Relaxed structures: In2AlP3

The amount of Se in In2AlP3 was varied, by putting it in place of one P atom (site 2 of 6) in cells of 48 and 12 atoms. In each cell the atoms and the lattice relaxed.

In2AlP3 (P3m1), relaxed in r2SCAN+D3(BJ):
{"group": "P3m1", "cell": {"a": 4.054, "c": 19.91}, "sites": [["Al", "1a", 0, 0, 0.4967], ["Al", "1b", "1/3", "2/3", 0.1698], ["In", "1a", 0, 0, 0.0069], ["In", "1b", "1/3", "2/3", 0.6606], ["In", "1c", "2/3", "1/3", 0.3339], ["In", "1c", "2/3", "1/3", 0.8336], ["P", "1a", 0, 0, 0.1352], ["P", "1a", 0, 0, 0.6147], ["P", "1b", "1/3", "2/3", 0.2878], ["P", "1b", "1/3", "2/3", 0.7878], ["P", "1c", "2/3", "1/3", 0.4621], ["P", "1c", "2/3", "1/3", 0.9609]]}

In2AlP3 (P3m1), relaxed in HSE06:
{"group": "P3m1", "cell": {"a": 4.071, "c": 19.968}, "sites": [["Al", "1a", 0, 0, 0.4969], ["Al", "1b", "1/3", "2/3", 0.1699], ["In", "1a", 0, 0, 0.0067], ["In", "1b", "1/3", "2/3", 0.6605], ["In", "1c", "2/3", "1/3", 0.3337], ["In", "1c", "2/3", "1/3", 0.8335], ["P", "1a", 0, 0, 0.135], ["P", "1a", 0, 0, 0.615], ["P", "1b", "1/3", "2/3", 0.2881], ["P", "1b", "1/3", "2/3", 0.7879], ["P", "1c", "2/3", "1/3", 0.4619], ["P", "1c", "2/3", "1/3", 0.9609]]}

Se substituting for P (site 2 of 6) in In2AlP3 (P3m1), 4.17% Se, relaxed in r2SCAN:
{"group": "P3m1", "cell": {"a": 8.159, "c": 20.064}, "sites": [["Al", "1a", 0, 0, 0.1635], ["Al", "1b", "1/3", "2/3", 0.4987], ["Al", "3d", 0.0015, 0.5008, 0.1682], ["Al", "3d", 0.3346, 0.1673, 0.4979], ["In", "1a", 0, 0, 0.6608], ["In", "1b", "1/3", "2/3", 0.0058], ["In", "1c", "2/3", "1/3", 0.3358], ["In", "1c", "2/3", "1/3", 0.8335], ["In", "3d", 0.1666, 0.3332, 0.8333], ["In", "3d", 0.1769, 0.3538, 0.3371], ["In", "3d", 0.3333, 0.1666, 0.0057], ["In", "3d", 0.5002, 0.0003, 0.6611], ["P", "1a", 0, 0, 0.7878], ["P", "1b", "1/3", "2/3", 0.1345], ["P", "1b", "1/3", "2/3", 0.6156], ["P", "1c", "2/3", "1/3", 0.4629], ["P", "1c", "2/3", "1/3", 0.9606], ["P", "3d", 0.1666, 0.3332, 0.4636], ["P", "3d", 0.1667, 0.3333, 0.9605], ["P", "3d", 0.3334, 0.1667, 0.615], ["P", "3d", 0.3338, 0.1669, 0.1346], ["P", "3d", 0.5001, 0.0001, 0.788], ["P", "3d", 0.5018, 0.0035, 0.2863], ["Se", "1a", 0, 0, 0.2873]]}

Se substituting for P (site 2 of 6) in In2AlP3 (P3m1), 4.17% Se, relaxed in PBEsol:
{"group": "P3m1", "cell": {"a": 8.132, "c": 19.964}, "sites": [["Al", "1a", 0, 0, 0.1632], ["Al", "1b", "1/3", "2/3", 0.4983], ["Al", "3d", 0.0016, 0.5008, 0.1678], ["Al", "3d", 0.3346, 0.1673, 0.4977], ["In", "1a", 0, 0, 0.6609], ["In", "1b", "1/3", "2/3", 0.0057], ["In", "1c", "2/3", "1/3", 0.336], ["In", "1c", "2/3", "1/3", 0.8335], ["In", "3d", 0.1666, 0.3332, 0.8333], ["In", "3d", 0.177, 0.354, 0.3371], ["In", "3d", 0.3332, 0.1666, 0.0057], ["In", "3d", 0.5002, 0.0003, 0.6612], ["P", "1a", 0, 0, 0.788], ["P", "1b", "1/3", "2/3", 0.1344], ["P", "1b", "1/3", "2/3", 0.6158], ["P", "1c", "2/3", "1/3", 0.463], ["P", "1c", "2/3", "1/3", 0.9606], ["P", "3d", 0.1666, 0.3332, 0.4637], ["P", "3d", 0.1667, 0.3333, 0.9605], ["P", "3d", 0.3334, 0.1667, 0.6153], ["P", "3d", 0.334, 0.167, 0.1345], ["P", "3d", 0.5001, 0.0001, 0.7882], ["P", "3d", 0.502, 0.0039, 0.2863], ["Se", "1a", 0, 0, 0.2876]]}

Se substituting for P (site 2 of 6) in In2AlP3 (P3m1), 4.17% Se, relaxed in r2SCAN+D3(BJ):
{"group": "P3m1", "cell": {"a": 8.122, "c": 19.971}, "sites": [["Al", "1a", 0, 0, 0.1635], ["Al", "1b", "1/3", "2/3", 0.4985], ["Al", "3d", 0.0015, 0.5008, 0.168], ["Al", "3d", 0.3346, 0.1673, 0.4977], ["In", "1a", 0, 0, 0.6608], ["In", "1b", "1/3", "2/3", 0.006], ["In", "1c", "2/3", "1/3", 0.3359], ["In", "1c", "2/3", "1/3", 0.8335], ["In", "3d", 0.1666, 0.3332, 0.8334], ["In", "3d", 0.1769, 0.3537, 0.337], ["In", "3d", 0.3333, 0.1666, 0.0059], ["In", "3d", 0.5002, 0.0004, 0.661], ["P", "1a", 0, 0, 0.7878], ["P", "1b", "1/3", "2/3", 0.1346], ["P", "1b", "1/3", "2/3", 0.6155], ["P", "1c", "2/3", "1/3", 0.463], ["P", "1c", "2/3", "1/3", 0.9607], ["P", "3d", 0.1666, 0.3331, 0.4636], ["P", "3d", 0.1667, 0.3334, 0.9605], ["P", "3d", 0.3334, 0.1667, 0.6149], ["P", "3d", 0.3339, 0.1669, 0.1347], ["P", "3d", 0.5001, 0.0001, 0.788], ["P", "3d", 0.5019, 0.0037, 0.2862], ["Se", "1a", 0, 0, 0.2874]]}

Se substituting for P (site 2 of 6) in In2AlP3 (P3m1), 4.17% Se, relaxed in HSE06:
{"group": "P3m1", "cell": {"a": 8.154, "c": 19.994}, "sites": [["Al", "1a", 0, 0, 0.1637], ["Al", "1b", "1/3", "2/3", 0.4968], ["Al", "3d", 0, 0.5, 0.1684], ["Al", "3d", 0.3334, 0.1667, 0.4976], ["In", "1a", 0, 0, 0.6605], ["In", "1b", "1/3", "2/3", 0.0063], ["In", "1c", "2/3", "1/3", 0.3355], ["In", "1c", "2/3", "1/3", 0.8333], ["In", "3d", 0.0001, 0.5001, 0.6607], ["In", "3d", 0.1666, 0.3333, 0.8333], ["In", "3d", 0.1785, 0.3571, 0.3371], ["In", "3d", 0.3329, 0.1665, 0.0059], ["P", "1a", 0, 0, 0.788], ["P", "1b", "1/3", "2/3", 0.1348], ["P", "1b", "1/3", "2/3", 0.6149], ["P", "1c", "2/3", "1/3", 0.4628], ["P", "1c", "2/3", "1/3", 0.9608], ["P", "3d", 0, 0.5, 0.788], ["P", "3d", 0.1663, 0.3326, 0.4633], ["P", "3d", 0.1668, 0.3336, 0.9607], ["P", "3d", 0.3334, 0.1667, 0.6153], ["P", "3d", 0.3337, 0.1669, 0.1346], ["P", "3d", 0.5021, 0.0042, 0.2867], ["Se", "1a", 0, 0, 0.2881]]}

Se substituting for P (site 2 of 6) in In2AlP3 (P3m1), 16.7% Se, relaxed in r2SCAN:
12
Lattice="4.072 0 0 -2.036 3.5265 0 0 0 20.8042" pbc="T T T"
P 0 0 2.586
Al 0 2.351 3.243
Se 0 2.351 5.687
In 2.036 1.175 7.164
P 2.036 1.175 9.903
Al 0 0 10.593
P 0 0 12.948
In 0 2.351 13.865
P 0 2.351 16.422
In 2.036 1.175 17.33
P 2.036 1.175 19.888
In 0 0 20.799

Se substituting for P (site 2 of 6) in In2AlP3 (P3m1), 16.7% Se, relaxed in PBEsol:
12
Lattice="4.058 0 0 -2.029 3.5144 0 0 0 20.638" pbc="T T T"
In 0 0 0.005
P 0 0 2.585
Al 0 2.343 3.223
Se 0 2.343 5.683
In 2.029 1.171 7.121
P 2.029 1.171 9.79
Al 0 0 10.48
P 0 0 12.827
In 0 2.343 13.743
P 0 2.343 16.285
In 2.029 1.171 17.191
P 2.029 1.171 19.736

Se substituting for P (site 2 of 6) in In2AlP3 (P3m1), 16.7% Se, relaxed in r2SCAN+D3(BJ):
12
Lattice="4.051 0 0 -2.0255 3.5083 0 0 0 20.7147" pbc="T T T"
In 0 0 0
P 0 0 2.578
Al 0 2.339 3.229
Se 0 2.339 5.665
In 2.026 1.169 7.14
P 2.026 1.169 9.856
Al 0 0 10.542
P 0 0 12.886
In 0 2.339 13.804
P 0 2.339 16.349
In 2.026 1.169 17.258
P 2.026 1.169 19.803
